Relaxed structures: Ta3W

In Ta3W, every W atom was replaced by Cr or Mn. Each began in the structure of Ta3W, and the atoms and the lattice relaxed within its symmetry.

Ta3W (P4/mmm), relaxed in LDA (GPAW):
{"group": "P4/mmm", "cell": {"a": 4.55, "c": 3.212}, "sites": [["Ta", "1a", 0, 0, 0], ["Ta", "2e", 0, 0.5, 0.5], ["W", "1c", 0.5, 0.5, 0]]}

Ta3W (P4/mmm), relaxed in rSCAN (VASP):
{"group": "P4/mmm", "cell": {"a": 4.611, "c": 3.263}, "sites": [["Ta", "1a", 0, 0, 0], ["Ta", "2e", 0, 0.5, 0.5], ["W", "1c", 0.5, 0.5, 0]]}

Ta3W (P4/mmm), relaxed in OFR2 (VASP):
{"group": "P4/mmm", "cell": {"a": 4.597, "c": 3.249}, "sites": [["Ta", "1a", 0, 0, 0], ["Ta", "2e", 0, 0.5, 0.5], ["W", "1c", 0.5, 0.5, 0]]}

Ta3W (P4/mmm), relaxed in BLYP (SIESTA):
{"group": "P4/mmm", "cell": {"a": 4.683, "c": 3.308}, "sites": [["Ta", "1a", 0, 0, 0], ["Ta", "2e", 0, 0.5, 0.5], ["W", "1c", 0.5, 0.5, 0]]}

Ta3Cr (P4/mmm), relaxed in r2SCAN (VASP) (doubtful: a missing or small moment may come from starting with too little spin, or none):
{"group": "P4/mmm", "cell": {"a": 4.519, "c": 3.223}, "sites": [["Cr", "1c", 0.5, 0.5, 0], ["Ta", "1a", 0, 0, 0], ["Ta", "2e", 0, 0.5, 0.5]]}

Ta3Cr (P4/mmm), relaxed in PBEsol (VASP):
{"group": "P4/mmm", "cell": {"a": 4.491, "c": 3.196}, "sites": [["Cr", "1c", 0.5, 0.5, 0], ["Ta", "1a", 0, 0, 0], ["Ta", "2e", 0, 0.5, 0.5]]}

Ta3Cr (P4/mmm), relaxed in LDA (GPAW):
{"group": "P4/mmm", "cell": {"a": 4.45, "c": 3.166}, "sites": [["Cr", "1c", 0.5, 0.5, 0], ["Ta", "1a", 0, 0, 0], ["Ta", "2e", 0, 0.5, 0.5]]}

Ta3Cr (P4/mmm), relaxed in rSCAN (VASP) (doubtful: a missing or small moment may come from starting with too little spin, or none):
{"group": "P4/mmm", "cell": {"a": 4.514, "c": 3.22}, "sites": [["Cr", "1c", 0.5, 0.5, 0], ["Ta", "1a", 0, 0, 0], ["Ta", "2e", 0, 0.5, 0.5]]}

Ta3Cr (P4/mmm), relaxed in OFR2 (VASP):
{"group": "P4/mmm", "cell": {"a": 4.496, "c": 3.204}, "sites": [["Cr", "1c", 0.5, 0.5, 0], ["Ta", "1a", 0, 0, 0], ["Ta", "2e", 0, 0.5, 0.5]]}

Ta3Cr (P4/mmm), relaxed in BLYP (SIESTA):
{"group": "P4/mmm", "cell": {"a": 4.582, "c": 3.264}, "sites": [["Cr", "1c", 0.5, 0.5, 0], ["Ta", "1a", 0, 0, 0], ["Ta", "2e", 0, 0.5, 0.5]]}

Ta3Mn (P4/mmm), relaxed in r2SCAN (VASP):
{"group": "P4/mmm", "cell": {"a": 4.491, "c": 3.201}, "sites": [["Mn", "1c", 0.5, 0.5, 0], ["Ta", "1a", 0, 0, 0], ["Ta", "2e", 0, 0.5, 0.5]]}

Ta3Mn (P4/mmm), relaxed in PBEsol (VASP):
{"group": "P4/mmm", "cell": {"a": 4.457, "c": 3.181}, "sites": [["Mn", "1c", 0.5, 0.5, 0], ["Ta", "1a", 0, 0, 0], ["Ta", "2e", 0, 0.5, 0.5]]}

Ta3Mn (P4/mmm), relaxed in LDA (GPAW):
{"group": "P4/mmm", "cell": {"a": 4.417, "c": 3.153}, "sites": [["Mn", "1c", 0.5, 0.5, 0], ["Ta", "1a", 0, 0, 0], ["Ta", "2e", 0, 0.5, 0.5]]}

Ta3Mn (P4/mmm), relaxed in rSCAN (VASP):
{"group": "P4/mmm", "cell": {"a": 4.486, "c": 3.196}, "sites": [["Mn", "1c", 0.5, 0.5, 0], ["Ta", "1a", 0, 0, 0], ["Ta", "2e", 0, 0.5, 0.5]]}

Ta3Mn (P4/mmm), relaxed in OFR2 (VASP):
{"group": "P4/mmm", "cell": {"a": 4.468, "c": 3.185}, "sites": [["Mn", "1c", 0.5, 0.5, 0], ["Ta", "1a", 0, 0, 0], ["Ta", "2e", 0, 0.5, 0.5]]}

Ta3Mn (P4/mmm), relaxed in BLYP (SIESTA):
{"group": "P4/mmm", "cell": {"a": 4.549, "c": 3.247}, "sites": [["Mn", "1c", 0.5, 0.5, 0], ["Ta", "1a", 0, 0, 0], ["Ta", "2e", 0, 0.5, 0.5]]}

Ta3Cr (P4/mmm), held on the lattice of Ta3W, spin-polarized, relaxed in r2SCAN (VASP):
{"group": "P4/mmm", "cell": {"a": 4.621, "c": 3.268}, "sites": [["Cr", "1c", 0.5, 0.5, 0], ["Ta", "1a", 0, 0, 0], ["Ta", "2e", 0, 0.5, 0.5]]}

Ta3Cr (P4/mmm), held on the lattice of Ta3W, spin-polarized, relaxed in PBEsol (VASP):
{"group": "P4/mmm", "cell": {"a": 4.589, "c": 3.242}, "sites": [["Cr", "1c", 0.5, 0.5, 0], ["Ta", "1a", 0, 0, 0], ["Ta", "2e", 0, 0.5, 0.5]]}

Ta3Cr (P4/mmm), held on the lattice of Ta3W, spin-polarized, relaxed in LDA (GPAW):
{"group": "P4/mmm", "cell": {"a": 4.55, "c": 3.212}, "sites": [["Cr", "1c", 0.5, 0.5, 0], ["Ta", "1a", 0, 0, 0], ["Ta", "2e", 0, 0.5, 0.5]]}

Ta3Cr (P4/mmm), held on the lattice of Ta3W, spin-polarized, relaxed in rSCAN (VASP):
{"group": "P4/mmm", "cell": {"a": 4.612, "c": 3.262}, "sites": [["Cr", "1c", 0.5, 0.5, 0], ["Ta", "1a", 0, 0, 0], ["Ta", "2e", 0, 0.5, 0.5]]}

Ta3Cr (P4/mmm), held on the lattice of Ta3W, spin-polarized, relaxed in OFR2 (VASP):
{"group": "P4/mmm", "cell": {"a": 4.597, "c": 3.249}, "sites": [["Cr", "1c", 0.5, 0.5, 0], ["Ta", "1a", 0, 0, 0], ["Ta", "2e", 0, 0.5, 0.5]]}

Ta3Cr (P4/mmm), held on the lattice of Ta3W, spin-polarized, relaxed in BLYP (SIESTA):
{"group": "P4/mmm", "cell": {"a": 4.683, "c": 3.307}, "sites": [["Cr", "1c", 0.5, 0.5, 0], ["Ta", "1a", 0, 0, 0], ["Ta", "2e", 0, 0.5, 0.5]]}
